Relaxed structures: Sn4GeSi3

The amount of As in Sn4GeSi3 was varied, by putting it in place of one Si atom (site 1 of 3) in cells of 32 and 16 atoms. In each cell the atoms and the lattice relaxed.

Sn4GeSi3 (Pmm2), relaxed in SCAN (VASP):
{"group": "Pmm2", "cell": {"a": 4.234, "b": 4.282, "c": 12.103}, "sites": [["Ge", "1a", 0, 0, 0.2548], ["Si", "1b", 0, 0.5, 0.6099], ["Si", "1d", 0.5, 0.5, 0.0026], ["Si", "1d", 0.5, 0.5, 0.5079], ["Sn", "1a", 0, 0, 0.733], ["Sn", "1b", 0, 0.5, 0.1277], ["Sn", "1c", 0.5, 0, 0.3838], ["Sn", "1c", 0.5, 0, 0.8803]]}

Sn4GeSi3 (Pmm2), relaxed in PBEsol (CP2K):
{"group": "Pmm2", "cell": {"a": 4.276, "b": 4.337, "c": 12.254}, "sites": [["Ge", "1a", 0, 0, 0.2552], ["Si", "1b", 0, 0.5, 0.6089], ["Si", "1d", 0.5, 0.5, 0.0024], ["Si", "1d", 0.5, 0.5, 0.5081], ["Sn", "1a", 0, 0, 0.7314], ["Sn", "1b", 0, 0.5, 0.1278], ["Sn", "1c", 0.5, 0, 0.3852], ["Sn", "1c", 0.5, 0, 0.881]]}

As substituting for Si (site 1 of 3) in Sn4GeSi3 (Pmm2), 8.33% As, relaxed in PBE (GPAW):
{"group": "Fmm2", "cell": {"a": 8.639, "b": 17.338, "c": 24.364}, "sites": [["As", "4a", 0, 0, 0.9465], ["Ge", "8b", 0.25, 0.25, 0.1223], ["Ge", "8d", 0.2474, 0, 0.1218], ["Si", "4a", 0, 0, 0.4471], ["Si", "8c", 0, 0.1236, 0.4962], ["Si", "8c", 0, 0.1246, 0.7476], ["Si", "8c", 0, 0.1252, 0.249], ["Si", "8c", 0, 0.1325, 0.9963], ["Si", "8c", 0, 0.2461, 0.4457], ["Sn", "4a", 0, 0, 0.1873], ["Sn", "4a", 0, 0, 0.6852], ["Sn", "8b", 0.25, 0.25, 0.3842], ["Sn", "8c", 0, 0.2496, 0.1865], ["Sn", "8d", 0.2431, 0, 0.3818], ["Sn", "16e", 0.2483, 0.1264, 0.8098], ["Sn", "16e", 0.2498, 0.1254, 0.0579]]}

As substituting for Si (site 1 of 3) in Sn4GeSi3 (Pmm2), 8.33% As, relaxed in PBEsol (CP2K):
{"group": "Fmm2", "cell": {"a": 8.655, "b": 17.368, "c": 24.378}, "sites": [["As", "4a", 0, 0, 0.9475], ["Ge", "8b", 0.25, 0.25, 0.1222], ["Ge", "8d", 0.2469, 0, 0.1216], ["Si", "4a", 0, 0, 0.4474], ["Si", "8c", 0, 0.1232, 0.496], ["Si", "8c", 0, 0.1245, 0.7474], ["Si", "8c", 0, 0.1252, 0.2492], ["Si", "8c", 0, 0.1332, 0.996], ["Si", "8c", 0, 0.2455, 0.4462], ["Sn", "4a", 0, 0, 0.1874], ["Sn", "4a", 0, 0, 0.6848], ["Sn", "8b", 0.25, 0.25, 0.3845], ["Sn", "8c", 0, 0.2495, 0.1865], ["Sn", "8d", 0.2437, 0, 0.3821], ["Sn", "16e", 0.2479, 0.1264, 0.8099], ["Sn", "16e", 0.2496, 0.1254, 0.0576]]}

As substituting for Si (site 1 of 3) in Sn4GeSi3 (Pmm2), 16.7% As, spin-polarized, relaxed in PBE (GPAW):
16
Lattice="-4.3124 4.4082 0 4.3124 4.4082 0 0 -4.4082 -12.1077" pbc="T T T"
Sn 0 -2.204 -10.653
Sn 0 2.204 -10.653
Sn 0.06 0 -8.9
Sn -0.06 4.408 -8.9
As -2.156 0 -7.324
Si 2.156 0 -7.305
Si 2.156 2.121 -6.156
Si -2.156 2.287 -6.156
Sn 0 2.204 -4.648
Sn 0 6.612 -4.648
Ge -0.013 0 -3.114
Ge 0.013 4.408 -3.114
Sn -2.156 4.408 -1.553
Sn 2.156 4.408 -1.521
Si -2.156 2.21 -0.053
Si 2.156 2.198 -0.053

As substituting for Si (site 1 of 3) in Sn4GeSi3 (Pmm2), 16.7% As, spin-polarized, relaxed in SCAN (VASP):
16
Lattice="-4.2597 4.3758 0 4.2597 4.3758 0 0 -4.3758 -11.9493" pbc="T T T"
Sn 0 -2.188 -10.501
Sn 0 2.188 -10.501
Sn 0.046 0 -8.782
Sn -0.046 4.376 -8.782
As -2.13 0 -7.207
Si 2.13 0 -7.206
Si 2.13 2.097 -6.093
Si -2.13 2.279 -6.093
Sn 0 2.188 -4.588
Sn 0 6.564 -4.588
Ge -0.013 0 -3.079
Ge 0.013 4.376 -3.079
Sn -2.13 4.376 -1.534
Sn 2.13 4.376 -1.507
Si -2.13 2.191 -0.053
Si 2.13 2.184 -0.053

As substituting for Si (site 1 of 3) in Sn4GeSi3 (Pmm2), 16.7% As, spin-polarized, relaxed in PBEsol (CP2K):
16
Lattice="-4.3199 4.4188 0 4.3199 4.4188 0 0 -4.4188 -12.1067" pbc="T T T"
Sn 0 -2.209 -10.649
Sn 0 2.209 -10.649
Sn 0.059 0 -8.892
Sn -0.059 4.419 -8.892
As -2.16 0 -7.302
Si 2.16 0 -7.294
Si 2.16 2.122 -6.163
Si -2.16 2.297 -6.163
Sn 0 2.209 -4.657
Sn 0 6.628 -4.657
Ge -0.015 0 -3.12
Ge 0.015 4.419 -3.12
Sn -2.16 4.419 -1.556
Sn 2.16 4.419 -1.522
Si -2.16 2.216 -0.055
Si 2.16 2.203 -0.055
